Relaxed structures: GeSi5N8

In GeSi5N8, one N atom in 16 (site 3 of 8) was replaced by C, O or S. All runs used one cell of 28 atoms, in which the atoms and the lattice relaxed.

C substituting for N (site 3 of 8) in GeSi5N8 (Pm), 1 in 16, spin-polarized, relaxed in PBE (Quantum ESPRESSO):
28
Lattice="0 -5.9519 0 7.7523 0 0.0322 -3.8481 2.9759 6.7211" pbc="T T T"
N 5.343 -2.976 0.229
N 5.323 0 0.239
Si 5.297 -4.462 1.2
Si 5.297 -1.49 1.2
Si 2.261 -4.463 1.604
Si 2.261 -1.489 1.604
N 1.417 -2.976 2.046
N 1.428 0 2.041
N -1.023 -4.468 2.218
N 3.883 -4.441 2.239
N -1.023 -1.484 2.218
N 3.883 -1.511 2.239
Si -0.199 -2.976 2.728
Si -0.185 0 2.727
Si 4.056 -1.528 3.975
Si 4.056 1.528 3.975
N 0.108 0 4.446
N 0.056 -2.976 4.454
N 4.863 -2.976 4.465
C 4.888 0 4.471
N 2.481 -1.5 4.742
N 2.481 1.5 4.742
Si 1.636 -2.976 5.201
Si 1.677 0 5.19
Ge -1.426 -2.976 5.561
Ge -1.355 0 5.564
N -1.412 -1.493 6.614
N -1.412 1.493 6.614

O substituting for N (site 3 of 8) in GeSi5N8 (Pm), 1 in 16, spin-polarized, relaxed in PBE (Quantum ESPRESSO):
28
Lattice="0 -5.9005 0 7.8453 0 0.0288 -3.8979 2.9503 6.7518" pbc="T T T"
N 5.426 -2.95 0.242
N 5.381 0 0.257
Si 5.367 -4.423 1.225
Si 5.367 -1.477 1.225
Si 2.297 -4.425 1.598
Si 2.297 -1.475 1.598
N 1.448 0 2.028
N 1.434 -2.95 2.054
N -1.038 -4.434 2.249
N 3.926 -4.391 2.249
N -1.038 -1.466 2.249
N 3.926 -1.51 2.249
Si -0.189 -2.95 2.745
Si -0.158 0 2.74
Si 4.039 -1.521 3.972
Si 4.039 1.521 3.972
N 0.208 0 4.438
O 4.613 0 4.358
N 0.062 -2.95 4.477
N 4.919 -2.95 4.484
N 2.52 -1.508 4.797
N 2.52 1.508 4.797
Si 1.634 -2.95 5.248
Si 1.728 0 5.233
Ge -1.428 -2.95 5.58
Ge -1.289 0 5.562
N -1.372 -1.486 6.652
N -1.372 1.486 6.652

S substituting for N (site 3 of 8) in GeSi5N8 (Pm), 1 in 16, spin-polarized, relaxed in PBE (Quantum ESPRESSO):
28
Lattice="0 -6.0011 0 7.8878 0 0.0439 -3.906 3.0005 6.7824" pbc="T T T"
N 5.388 -3.001 0.272
N 5.396 0 0.268
Si 5.387 -4.507 1.242
Si 5.387 -1.494 1.242
Si 2.294 -4.509 1.613
Si 2.294 -1.492 1.613
N 1.444 -3.001 2.033
N 1.441 0 2.056
N -1.016 -4.497 2.207
N 3.925 -4.492 2.236
N -1.016 -1.504 2.207
N 3.925 -1.509 2.236
Si -0.184 -3.001 2.725
Si -0.193 0 2.751
Si 3.936 -4.192 3.956
Si 3.936 -1.81 3.956
S 5.063 0 4.374
N 0.093 -3.001 4.47
N 0.162 0 4.494
N 5.03 -3.001 4.558
N 2.494 -1.506 4.876
N 2.494 1.506 4.876
Si 1.647 -3.001 5.282
Si 1.724 0 5.294
Ge -1.378 -3.001 5.594
Ge -1.162 0 5.758
N -1.383 -1.531 6.688
N -1.383 1.531 6.688
